Relaxed structures: HfAl

A uniaxial stress strained HfAl along [1-100]. Positive strain is tensile. The atoms and the rest of the lattice relaxed, so that the only stress is the imposed one.

HfAl (P-6m2), relaxed in PBEsol (GPAW):
{"group": "P-6m2", "cell": {"a": 3.024, "c": 4.822}, "sites": [["Al", "1a", 0, 0, 0], ["Hf", "1d", "1/3", "2/3", 0.5]]}

HfAl (P-6m2), -2% uniaxial strain along [1-100], relaxed in PBEsol (GPAW):
{"group": "Amm2", "cell": {"a": 4.831, "b": 3.068, "c": 5.133}, "sites": [["Al", "2a", 0, 0, 0.9946], ["Hf", "2b", 0.5, 0, 0.3387]]}

HfAl (P-6m2), -1% uniaxial strain along [1-100], relaxed in PBEsol (GPAW):
{"group": "Amm2", "cell": {"a": 4.828, "b": 3.045, "c": 5.186}, "sites": [["Al", "2a", 0, 0, 0.9975], ["Hf", "2b", 0.5, 0, 0.3359]]}

HfAl (P-6m2), +1% uniaxial strain along [1-100], relaxed in PBEsol (GPAW):
{"group": "Amm2", "cell": {"a": 4.813, "b": 3.008, "c": 5.29}, "sites": [["Al", "2a", 0, 0, 0.998], ["Hf", "2b", 0.5, 0, 0.6686]]}

HfAl (P-6m2), +2% uniaxial strain along [1-100], relaxed in PBEsol (GPAW):
{"group": "Amm2", "cell": {"a": 4.802, "b": 2.995, "c": 5.343}, "sites": [["Al", "2a", 0, 0, 0.9964], ["Hf", "2b", 0.5, 0, 0.6703]]}

HfAl (P-6m2), +2% uniaxial strain along [1-100], other dimensions held, relaxed in PBEsol (GPAW):
{"group": "Amm2", "cell": {"a": 4.822, "b": 3.024, "c": 5.343}, "sites": [["Al", "2a", 0, 0, 0.9975], ["Hf", "2b", 0.5, 0, 0.6691]]}
